Relaxed structures: Pb2CGe

Films of Pb2CGe with (11-20) faces were cut to different thicknesses. Each has the bulk's composition, and bare surfaces. Indices refer to the conventional cell of the ordered crystal (R3m). The in-plane lattice was held at the bulk's, and all atoms relaxed.

Pb2CGe (R3m), relaxed in PBEsol (VASP):
{"group": "R3m", "cell": {"a": 4.047, "c": 20.948}, "sites": [["C", "3a", 0, 0, 0.9995], ["Ge", "3a", 0, 0, 0.4961], ["Pb", "3a", 0, 0, 0.3638], ["Pb", "3a", 0, 0, 0.8905]]}

The (11-20) surface of Pb2CGe (R3m), 4.0 Å film, relaxed in PBEsol (VASP):
8
Lattice="7.3633 0.0001 0 -2.2244 6.6473 0 0 0 15.0234" pbc="T T F"
Ge 1.594 6.551 5.871
C -0.87 3.205 6.834
Pb 1.1 4.159 7.137
Pb 6.057 1.042 7.165
Pb 2.213 0.836 7.887
Pb 4.945 4.366 7.859
C -1.982 6.528 8.19
Ge 2.706 3.227 9.152

The (11-20) surface of Pb2CGe (R3m), 6.1 Å film, relaxed in PBEsol (VASP):
12
Lattice="7.3633 0.0001 0 -2.2244 6.6473 0 0 0 17.0468" pbc="T T F"
Pb 0.411 3.966 5.81
Pb 6.586 1.024 6.749
Ge 2.024 5.95 7.177
C -0.54 3.511 7.87
C 0.301 0.121 8.523
Pb 2.402 0.897 8.523
Ge 1.666 3.634 8.523
Pb 4.536 4.671 8.523
C -0.54 3.511 9.177
Ge 2.024 5.95 9.87
Pb 6.586 1.024 10.297
Pb 0.411 3.966 11.237

The (11-20) surface of Pb2CGe (R3m), 8.1 Å film, relaxed in PBEsol (VASP):
16
Lattice="7.3633 0.0001 0 -2.2244 6.6473 0 0 0 19.0702" pbc="T T F"
Pb 0.968 1.246 6.281
Pb 5.279 4.465 6.67
C -0.274 3.087 7.194
Ge 1.306 4.075 7.418
Ge 3.318 2.647 7.872
C -1.669 6.302 8.224
Pb 0.609 6.523 8.691
Pb 6.225 1.569 8.913
Pb 5.113 4.893 10.157
Pb 1.721 3.199 10.38
C -0.557 2.979 10.846
Ge 2.206 5.971 11.199
Ge 2.418 0.751 11.652
C -1.386 6.411 11.876
Pb 6.391 1.141 12.4
Pb -0.144 4.569 12.789
